Relaxed structures: HfZr2CrC4

The Zr and Cr atoms of HfZr2CrC4 were arranged in different patterns on the sites that they share. All patterns used one cell of 16 atoms with 6 of these sites, and the atoms and the lattice relaxed.

HfZr2CrC4 (P-1), C2/m order, spin-polarized, relaxed in r2SCAN:
{"group": "P-1", "cell": {"a": 3.268, "b": 5.568, "c": 5.572, "alpha": 99.28, "beta": 90.01, "gamma": 107.05}, "sites": [["C", "2i", 0.1212, 0.2424, 0.3676], ["C", "2i", 0.3831, 0.7662, 0.1185], ["Cr", "1a", 0, 0, 0], ["Hf", "1f", 0.5, 0, 0.5], ["Zr", "2i", 0.2489, 0.4978, 0.7529]]}

HfZr2CrC4 (P-1), C2/m order, spin-polarized, relaxed in PBEsol:
{"group": "P-1", "cell": {"a": 3.225, "b": 5.502, "c": 5.503, "alpha": 99.1, "beta": 107.03, "gamma": 90.01}, "sites": [["C", "2i", 0.1206, 0.3634, 0.2412], ["C", "2i", 0.3859, 0.1154, 0.7717], ["Cr", "1a", 0, 0, 0], ["Hf", "1e", 0.5, 0.5, 0], ["Zr", "2i", 0.2473, 0.7524, 0.4946]]}

HfZr2CrC4 (P1), P1 order, spin-polarized, relaxed in PBEsol:
16
Lattice="-5.3029 1.5905 -0.0079 0.9735 3.2195 -5.4929 0.9586 -3.1911 -5.4787" pbc="T T T"
Zr 1.893 0.038 -10.95
C -2.385 1.554 -8.943
Hf -3.841 3.183 -8.257
Hf 1.414 -1.554 -8.235
C 0.023 0.016 -7.545
Zr -1.4 1.587 -6.854
Zr -1.453 -1.556 -6.841
C -2.936 0.075 -6.154
C -2.917 3.125 -6.052
Cr -4.163 1.656 -5.435
C -0.479 -1.592 -4.787
C -0.487 1.625 -4.788
Cr -2.1 3.141 -4.196
Zr -1.894 -0.005 -4.134
C -3.366 1.682 -3.571
C -0.945 0.002 -2.067

HfZr2CrC4 (P-1), P-1 order, spin-polarized, relaxed in PBEsol:
{"group": "P-1", "cell": {"a": 5.511, "b": 6.375, "c": 6.376, "alpha": 119.21, "beta": 90.74, "gamma": 106.46}, "sites": [["C", "2i", 0.2528, 0.0072, 0.3713], ["C", "2i", 0.2552, 0.5072, 0.8682], ["C", "2i", 0.2675, 0.5012, 0.3888], ["C", "2i", 0.2698, 0.9962, 0.8823], ["Cr", "2i", 0.4964, 0.7512, 0.7503], ["Hf", "2i", 0.0052, 0.7501, 0.5023], ["Zr", "2i", 0.0074, 0.2506, 0.0032], ["Zr", "2i", 0.4989, 0.7499, 0.251]]}

HfZr2CrC4 (P1), Cm order, spin-polarized, relaxed in r2SCAN:
16
Lattice="-5.3338 1.6338 -0.0227 0.9517 3.2666 -5.486 0.9522 -3.267 -5.4862" pbc="T T T"
Zr 1.885 -0.001 -10.953
Cr -0.998 0.001 -9.613
C -2.388 1.633 -8.968
C -0.023 0 -7.607
Zr -1.472 1.633 -6.874
C -2.918 0 -6.157
C -2.919 3.267 -6.157
Zr 0.933 0 -5.467
C -0.589 -1.634 -4.745
C -0.589 1.633 -4.745
Cr -1.95 0.001 -4.127
C -3.34 1.633 -3.482
Hf -4.836 0 -2.777
Hf -4.837 3.267 -2.777
C -0.975 0 -2.121
Zr -2.424 1.633 -1.388

HfZr2CrC4 (started in P1), Cm order, spin-polarized, relaxed in PBEsol:
{"group": "Cm", "cell": {"a": 10.537, "b": 3.226, "c": 5.498, "beta": 99.43}, "sites": [["C", "2a", 0.1274, 0.5, 0.8853], ["C", "2a", 0.1335, 0, 0.3652], ["C", "2a", 0.3648, 0, 0.1389], ["C", "2a", 0.3734, 0.5, 0.6105], ["Cr", "2a", 0.2499, 0.5, 0.2494], ["Hf", "2a", 0.0033, 0.5, 0.4983], ["Zr", "2a", 0.2505, 0, 0.7493], ["Zr", "2a", 0.4969, 0.5, 0.0031]]}
